Orthorhombic MoCuAl from first principles

MoCuAl was derived from RuCuAl (Fmmm; itself made from Al2Cu by substitution) by replacing Ru by Mo.

Structure relaxed by r2SCAN in a DFT program. Relaxed separately: the hybrid HSE06.

Computing times, on virtual CPUs of a shared AMD EPYC server
Method | k-points | One run
r2SCAN | 10×10×10 | 82 s on 1 CPU
r2SCAN+rVV10 | 10×10×10 | 50 s on 1 CPU
HSEsol | 8×8×8 | 60 s on 6 CPUs
HSE06 | 8×8×8 | 72 s on 6 CPUs
One run is the wall time to compute the 6-atom cell from scratch, at fixed geometry with those k-points, plus any analysis of its bands, orbitals and charges, which differs between methods.

The plasma energy is the unscreened one, from the bands' slopes on the Fermi surface, which was sampled on a fine grid of its own, and not on the k-mesh. It is not the plasmon's energy, which is shifted by transitions between bands. Among metals that have been measured, Drude fits to optical data mostly come within 10% of such values for simple and noble metals. They are up to about 40% lower for transition metals and their compounds, and lower still for strongly correlated ones. The mean over directions is a root mean square. The product ρλ of resistivity and mean free path follows from the Fermi surface alone, which was sampled on a fine grid of its own, and not on the k-mesh. It assumes one mean free path λ for all electrons, and gives neither ρ nor λ by itself. The smaller it is, the less resistivity a thin film's or wire's surfaces add. As a guide to real films it is rough: among metals that have been measured, fits to resistivity against thickness match it for some, and are larger for most, at times tenfold. The mean over directions is a harmonic one. HSE06 tends to make a metal's bands too wide and its moments too large, so a GGA is often nearer to measurement.

data_MoCuAl
_symmetry_space_group_name_H-M 'Fmmm'
_symmetry_Int_Tables_number 69
_cell_length_a 4.788
_cell_length_b 7.744
_cell_length_c 9.149
_cell_angle_alpha 90
_cell_angle_beta 90
_cell_angle_gamma 90
loop_
_atom_site_label
_atom_site_fract_x
_atom_site_fract_y
_atom_site_fract_z
Al1 0 0 0.146
Cu1 0.25 0.25 0.25
Mo1 0 0.3355 0

At 0 K, PBEsol in a DFT program finds it unstable against strain, though HSE06 finds no imaginary vibration at the zone centre.

Formation energy (eV/atom): r2SCAN gives −0.073, HSE06 gives −0.026
Volume per atom (Å³): r2SCAN gives 14.14, HSE06 gives 14.20
Drude plasma energy (mean over directions), in eV: r2SCAN gives 3.89
Resistivity times mean free path, ρλ (mean over directions), in 10⁻¹⁶ Ω m²: r2SCAN gives 15.3

It has no band gap in r2SCAN, and the states at the Fermi level are mainly Mo d. It has none in HSEsol or HSE06 either.